Relaxed structures: Ga7P3As2Sb2

One point defect at a time was put into Ga7P3As2Sb2: Ga vacancy (site 1 of 7); Sb vacancy (site 1 of 2); Sb vacancy (site 2 of 2). The perfect cell has 28 atoms. Its lattice was held, and the atoms relaxed.

Ga7P3As2Sb2 (P1), relaxed in r2SCAN:
28
Lattice="0 -8.0727 0 8.7878 -2.0182 -0.0089 5.0784 2.0182 9.1488" pbc="T T T"
P 4.52 -8.072 1.031
P 4.52 -4.036 1.031
Ga 3.237 -6.055 1.293
Ga 3.237 -2.018 1.293
Sb 7.891 -6.054 2.329
Sb 7.891 -2.018 2.329
Ga 6.301 -8.073 2.612
Ga 6.301 -4.037 2.612
As 2.368 -6.054 3.608
As 2.368 -2.018 3.608
Ga 9.82 -6.055 4.103
Ga 9.82 -2.018 4.103
P 5.565 -4.036 4.869
P 5.565 0.001 4.869
Ga 4.275 -6.054 5.134
Ga 4.275 -2.018 5.134
P 8.742 -6.055 6.222
P 8.742 -2.018 6.222
Ga 7.423 -4.037 6.394
Ga 7.423 0 6.394
Sb 11.957 -8.073 7.498
Sb 11.957 -4.036 7.498
Ga 10.396 -6.055 7.936
Ga 10.396 -2.019 7.936
As 6.566 -4.036 8.717
As 6.566 0 8.717
Ga 5.222 -6.055 9.103
Ga 5.222 -2.019 9.103

Ga7P3As2Sb2 (P1), relaxed in PBEsol:
28
Lattice="0 -8.0549 0 8.7605 -2.0137 -0.0091 5.0624 2.0137 9.123" pbc="T T T"
P 4.503 -8.054 1.031
P 4.503 -4.027 1.031
Ga 3.225 -6.041 1.286
Ga 3.225 -2.014 1.286
Sb 7.871 -6.041 2.327
Sb 7.871 -2.013 2.327
Ga 6.282 -8.055 2.603
Ga 6.282 -4.028 2.603
As 2.361 -6.041 3.596
As 2.361 -2.013 3.596
Ga 9.794 -6.041 4.1
Ga 9.794 -2.014 4.1
P 5.549 -4.026 4.854
P 5.549 0.001 4.854
Ga 4.266 -6.041 5.119
Ga 4.266 -2.013 5.119
P 8.713 -6.041 6.208
P 8.713 -2.014 6.208
Ga 7.401 -4.028 6.367
Ga 7.401 -0.001 6.367
Sb 11.915 -8.055 7.475
Sb 11.915 -4.028 7.475
Ga 10.358 -6.042 7.918
Ga 10.358 -2.014 7.918
As 6.545 -4.028 8.685
As 6.545 0 8.685
Ga 5.205 -6.042 9.076
Ga 5.205 -2.014 9.076

A neutral Ga vacancy (site 1 of 7) in Ga7P3As2Sb2 (P1), 28-atom cell, relaxed in r2SCAN:
27
Lattice="0 -8.0727 0 8.7878 -2.0182 -0.0089 5.0784 2.0182 9.1488" pbc="T T T"
P 4.464 -8.065 1.047
P 4.475 -4.046 0.988
Ga 3.154 -2.027 1.209
Ga 3.16 -6.052 1.277
Sb 7.894 -2.022 1.865
Sb 7.897 -6.061 2.291
Ga 6.267 -8.116 2.584
Ga 6.264 -4.007 2.569
As 2.361 -2.04 3.566
As 2.39 -6.042 3.692
Ga 9.817 -2.024 3.968
Ga 9.789 -6.056 4.124
P 5.617 -4.007 4.877
P 5.603 -0.024 4.878
Ga 4.257 -2.014 5.139
Ga 4.362 -6.055 5.249
P 8.758 -2.002 6.14
P 8.754 -6.071 6.254
Ga 7.44 -4.024 6.519
Ga 7.417 -0.018 6.479
Sb 11.983 -4.039 7.525
Sb 12.241 -8.056 7.905
Ga 10.417 -1.951 7.904
Ga 10.399 -6.106 7.979
As 6.42 0.146 8.724
As 6.417 -4.177 8.771
Ga 5.326 -2.01 9.07

A neutral Ga vacancy (site 1 of 7) in Ga7P3As2Sb2 (P1), 28-atom cell, relaxed in PBEsol:
27
Lattice="0 -8.0549 0 8.7605 -2.0137 -0.0091 5.0624 2.0137 9.123" pbc="T T T"
P 4.461 -8.06 1.039
P 4.456 -4.024 0.983
Ga 3.124 -2.014 1.208
Ga 3.144 -6.047 1.27
Sb 7.97 -2.012 1.846
Sb 7.871 -6.041 2.27
Ga 6.264 -8.134 2.575
Ga 6.252 -3.953 2.557
As 2.35 -2.031 3.57
As 2.362 -6.044 3.668
Ga 9.748 -2.028 3.982
Ga 9.755 -6.044 4.109
P 5.602 -4.003 4.86
P 5.584 -0.019 4.859
Ga 4.254 -2.012 5.126
Ga 4.327 -6.04 5.216
P 8.719 -6.058 6.239
P 8.715 -1.995 6.153
Ga 7.403 -4.022 6.512
Ga 7.376 -0.008 6.472
Sb 11.951 -4.031 7.516
Sb 12.286 -8.037 7.846
Ga 10.373 -6.129 7.943
Ga 10.392 -1.911 7.882
As 6.345 0.202 8.716
As 6.344 -4.227 8.761
Ga 5.339 -2.007 9.036

A neutral Sb vacancy (site 1 of 2) in Ga7P3As2Sb2 (P1), 28-atom cell, relaxed in r2SCAN:
27
Lattice="0 -8.0727 0 8.7878 -2.0182 -0.0089 5.0784 2.0182 9.1488" pbc="T T T"
Ga 8.77 -6.048 0.442
P 4.549 -8.033 0.977
P 4.547 -4.075 1.004
Ga 3.21 -6.056 1.2
Ga 3.292 -2.015 1.247
Sb 7.811 -2.025 2.293
Ga 6.399 -7.776 2.522
Ga 6.396 -4.344 2.535
As 2.342 -6.088 3.546
As 2.373 -1.975 3.579
Ga 9.729 -2.016 4.072
Ga 10.028 -6.051 4.218
P 5.582 -4.079 4.804
P 5.585 0.041 4.798
Ga 4.25 -6.055 5.147
Ga 4.331 -2.021 5.118
P 8.69 -6.047 6.175
P 8.709 -2.024 6.216
Ga 7.358 -4.014 6.411
Ga 7.37 -0.021 6.422
Sb 11.949 -8.086 7.508
Sb 12.062 -4.024 7.579
Ga 10.424 -6.017 7.867
Ga 10.394 -2.057 7.896
As 6.46 -3.977 8.744
As 6.514 -0.055 8.772
Ga 5.255 -6.063 9.111

A neutral Sb vacancy (site 1 of 2) in Ga7P3As2Sb2 (P1), 28-atom cell, relaxed in PBEsol:
27
Lattice="0 -8.0549 0 8.7605 -2.0137 -0.0091 5.0624 2.0137 9.123" pbc="T T T"
Ga 8.635 -6.035 0.513
P 4.539 -8.015 0.981
P 4.554 -4.072 1.008
Ga 3.2 -6.039 1.191
Ga 3.284 -2.02 1.235
Sb 7.798 -2.013 2.286
Ga 6.442 -7.741 2.473
Ga 6.441 -4.326 2.495
As 2.333 -6.072 3.538
As 2.36 -1.979 3.569
Ga 9.704 -2.012 4.07
Ga 9.978 -6.041 4.232
P 5.58 0.047 4.747
P 5.587 -4.078 4.762
Ga 4.246 -6.038 5.13
Ga 4.345 -2.02 5.073
P 8.634 -6.036 6.187
P 8.676 -2.018 6.205
Ga 7.32 -3.994 6.403
Ga 7.322 -0.032 6.405
Sb 11.919 -8.065 7.493
Sb 12.031 -4.016 7.535
Ga 10.383 -6.001 7.844
Ga 10.362 -2.053 7.872
As 6.407 -3.929 8.737
As 6.46 -0.103 8.759
Ga 5.262 -6.053 9.086

A neutral Sb vacancy (site 2 of 2) in Ga7P3As2Sb2 (P1), 28-atom cell, relaxed in r2SCAN:
27
Lattice="0 -8.0727 0 8.7878 -2.0182 -0.0089 5.0784 2.0182 9.1488" pbc="T T T"
P 4.489 -4.032 1.023
P 4.497 -8.087 1.084
Ga 3.17 -2.018 1.291
Ga 3.209 -6.065 1.397
Sb 7.876 -2.022 2
Sb 7.9 -6.061 2.36
Ga 6.324 -8.102 2.631
Ga 6.303 -4.017 2.618
As 2.361 -2.024 3.617
As 2.496 -6.061 3.856
Ga 9.8 -1.992 3.952
Ga 9.851 -6.086 4.134
P 5.605 -4.022 4.911
P 5.597 -0.023 4.908
Ga 4.299 -2.023 5.133
Ga 4.424 -6.063 5.618
P 8.821 -2.004 6.149
P 8.736 -6.08 6.239
Ga 7.446 -0.071 6.412
Ga 7.471 -3.981 6.456
Sb 11.991 -4.035 7.516
Ga 10.435 -1.918 7.933
Ga 10.289 -5.968 7.995
Ga 4.935 -6.074 8.415
As 6.526 -4.093 8.741
As 6.501 0.018 8.681
Ga 5.259 -2.042 9.13

A neutral Sb vacancy (site 2 of 2) in Ga7P3As2Sb2 (P1), 28-atom cell, relaxed in PBEsol:
27
Lattice="0 -8.0549 0 8.7605 -2.0137 -0.0091 5.0624 2.0137 9.123" pbc="T T T"
P 4.472 -4.017 0.999
P 4.483 -8.08 1.08
Ga 3.149 -2.017 1.293
Ga 3.203 -6.053 1.377
Sb 7.873 -2.019 1.984
Sb 7.878 -6.046 2.346
Ga 6.284 -8.093 2.632
Ga 6.251 -4 2.612
As 2.35 -2.023 3.615
As 2.498 -6.047 3.835
Ga 9.767 -1.987 3.957
Ga 9.815 -6.078 4.132
P 5.598 -4.016 4.907
P 5.574 -0.028 4.901
Ga 4.28 -2.028 5.142
Ga 4.401 -6.05 5.583
P 8.716 -6.079 6.234
P 8.811 -1.996 6.152
Ga 7.426 -0.075 6.394
Ga 7.469 -3.976 6.453
Sb 11.922 -4.012 7.506
Ga 10.481 -1.774 7.902
Ga 10.311 -6.047 7.969
Ga 4.857 -6.062 8.35
As 6.49 -4.104 8.721
As 6.461 0.033 8.657
Ga 5.238 -2.04 9.083
